NaFeVO4 (Cmcm)

The starting structure is that of NaFePO4 (Cmcm), with P replaced by V.

Method
VASP relaxed the atoms and the lattice in PBE+U, with PBE PAW potentials (O, Na_pv, V_pv, Fe_pv), a 520 eV cutoff, Gaussian smearing of 0.05 eV, U = 3.25 eV on V d, U = 5.3 eV on Fe d and 4×3×3 k-points along the computed cell's own vectors. r2SCAN was run once at that geometry, with no U, from the same starting spins. The spins are collinear and spin–orbit coupling is left out, so no moment has an orbital part. An atom's moment is the part within a sphere round it, so the atoms' moments needn't add up to the cell's. In a test, such moments on V to Ni lay typically 0.2 to 0.4 μB from measured ordered moments. In a test, a search of spin orders like the one below ended with antiparallel spins for three in four known antiferromagnets, and with parallel ones for seven in eight ferromagnets.

Computing times, on virtual CPUs of a shared server
Method | k-points | Work | Runs | Total CPU time
PBE+U (VASP) | 4×3×3 | 1 cell of 28 atoms, relaxed | 8 | 6 h
r2SCAN (VASP) | 4×3×3 | 1 cell of 28 atoms, fixed geometry | 1 | 52 min
A total includes any relaxation, mostly from another method's geometry, and further runs for band edges, spin states, other properties or references, whose cells and meshes can differ.

The PBE+U formation energy is against the pure elements, each relaxed by the same method but with no U on V or Fe. It includes the fitted corrections of Wang et al. (2021) that the Materials Project uses: −0.687 eV for each O, −1.700 eV for each V and −2.256 eV for each Fe. In a test on known compounds, such values lay typically 0.05 eV per atom from measured enthalpies, and over 0.18 in one case of ten. It doesn't show whether the crystal is stable against other compounds.

Structure
The crystal is orthorhombic (Cmcm). Its 28-atom cell in extended XYZ format, in Å:
28
Lattice="5.7729 0 0 0 0 6.9801 0 -8.9051 0" pbc="T T T"
O 4.334 -8.524 5.235
O 4.334 -0.381 1.745
O 1.439 -8.524 5.235
O 1.439 -0.381 1.745
O 2.886 -2 6.607
O 2.886 -2 3.863
O 2.886 -6.905 3.117
O 2.886 -6.905 0.373
O 1.447 -4.072 5.235
O 1.447 -4.833 1.745
O 4.326 -4.072 5.235
O 4.326 -4.833 1.745
O 0 -6.453 6.607
O 0 -6.453 3.863
O 0 -2.452 3.117
O 0 -2.452 0.373
Na 2.886 -2.815 1.745
Na 2.886 -6.09 5.235
Na 0 -7.268 1.745
Na 0 -1.637 5.235
V 2.886 -3.046 5.235
V 2.886 -5.859 1.745
V 0 -7.498 5.235
V 0 -1.407 1.745
Fe 2.886 0 0
Fe 2.886 0 3.49
Fe 0 -4.453 0
Fe 0 -4.453 3.49

Spin moments in μB, in the same order of atoms:
PBE+U: 0.00 0.00 0.00 0.00 0.00 0.00 0.00 0.00 0.00 0.00 0.00 0.00 0.00 0.00 0.00 0.00 0.00 0.00 0.00 0.00 0.00 0.00 0.00 0.00 3.74 −3.74 −3.74 3.74
r2SCAN: 0.00 0.00 0.00 0.00 0.02 −0.02 −0.02 0.02 0.00 0.00 0.00 0.00 −0.02 0.02 0.02 −0.02 0.00 0.00 0.00 0.00 0.00 0.00 0.00 0.00 3.63 −3.63 −3.63 3.63

Results
Property | Method and value
Net spin moment of the 28-atom cell | PBE+U gives 0.00 μB, r2SCAN gives 0.00 μB
Formation energy | PBE+U gives −2.151 eV/atom
Volume | PBE+U gives 12.82 Å³ per atom

In PBE+U the state given has antiparallel spins that cancel, and a gap at the computed k-points. Its spins started with sizes of 5 μB on Fe. The cell was doubled to hold this order. The crystal was first relaxed from a start with parallel spins, and two other patterns of signs were then tried at that geometry. The lower lay 2 meV per atom of Fe below the first state, so it was relaxed in its turn and is the one given. The first had parallel spins, with a net moment of 16.00 μB for this cell. So small a difference leaves the true order open. The relaxation kept the symmetry of the atoms and their starting spins. Any distortions of under 0.02 Å were then averaged out.